Relaxed structures: Ta3Ge

Biaxial strain was applied to Ta3Ge in the (001) plane. Positive strain is tensile. The atoms and the rest of the lattice relaxed, so that the only stress is the imposed one.

Ta3Ge (I-4), -1.5% biaxial strain in the (001) plane, relaxed in r2SCAN (VASP):
{"group": "I-4", "cell": {"a": 10.205, "c": 5.231}, "sites": [["Ge", "8g", 0.0251, 0.2084, 0.7704], ["Ta", "8g", 0.0128, 0.1472, 0.2699], ["Ta", "8g", 0.0834, 0.5995, 0.479], ["Ta", "8g", 0.1923, 0.7143, 0.0091]]}

Ta3Ge (I-4), -1.5% biaxial strain in the (001) plane, relaxed in PBEsol (VASP):
{"group": "I-4", "cell": {"a": 10.137, "c": 5.21}, "sites": [["Ge", "8g", 0.0241, 0.7085, 0.0212], ["Ta", "8g", 0.0123, 0.6477, 0.5213], ["Ta", "8g", 0.0833, 0.0995, 0.7283], ["Ta", "8g", 0.1933, 0.2143, 0.2595]]}

Ta3Ge (I-4), +1.5% biaxial strain in the (001) plane, relaxed in r2SCAN (VASP):
{"group": "I-4", "cell": {"a": 10.515, "c": 5.109}, "sites": [["Ge", "8g", 0.0283, 0.2098, 0.2602], ["Ta", "8g", 0.0163, 0.1423, 0.7556], ["Ta", "8g", 0.0842, 0.598, 0.9793], ["Ta", "8g", 0.1876, 0.7156, 0.5094]]}

Ta3Ge (I-4), +1.5% biaxial strain in the (001) plane, relaxed in PBEsol (VASP):
{"group": "I-4", "cell": {"a": 10.445, "c": 5.083}, "sites": [["Ge", "8g", 0.0268, 0.2097, 0.2626], ["Ta", "8g", 0.0149, 0.143, 0.7591], ["Ta", "8g", 0.0839, 0.5982, 0.9784], ["Ta", "8g", 0.1892, 0.7151, 0.5097]]}

Ta3Ge (I-4), +3% biaxial strain in the (001) plane, relaxed in r2SCAN (VASP):
{"group": "I-4", "cell": {"a": 10.671, "c": 5.062}, "sites": [["Ge", "8g", 0.0289, 0.7103, 0.5088], ["Ta", "8g", 0.0162, 0.6409, 0.0042], ["Ta", "8g", 0.0842, 0.0975, 0.2289], ["Ta", "8g", 0.1869, 0.2159, 0.7585]]}

Ta3Ge (I-4), +3% biaxial strain in the (001) plane, relaxed in PBEsol (VASP):
{"group": "I-4", "cell": {"a": 10.6, "c": 5.034}, "sites": [["Ge", "8g", 0.0277, 0.2103, 0.2605], ["Ta", "8g", 0.0154, 0.1412, 0.7566], ["Ta", "8g", 0.0839, 0.5978, 0.9783], ["Ta", "8g", 0.188, 0.7155, 0.5087]]}

Ta3Ge (I-4), +3% biaxial strain in the (001) plane, other dimensions held, relaxed in r2SCAN (VASP):
{"group": "I-4", "cell": {"a": 10.671, "c": 5.161}, "sites": [["Ge", "8g", 0.0293, 0.71, 0.508], ["Ta", "8g", 0.017, 0.6422, 0.0025], ["Ta", "8g", 0.0844, 0.0975, 0.2284], ["Ta", "8g", 0.1863, 0.216, 0.7598]]}

Ta3Ge (I-4), +3% biaxial strain in the (001) plane, other dimensions held, relaxed in PBEsol (VASP):
{"group": "I-4", "cell": {"a": 10.6, "c": 5.141}, "sites": [["Ge", "8g", 0.0277, 0.2099, 0.2603], ["Ta", "8g", 0.0157, 0.143, 0.756], ["Ta", "8g", 0.0842, 0.5979, 0.9772], ["Ta", "8g", 0.1878, 0.7153, 0.5105]]}
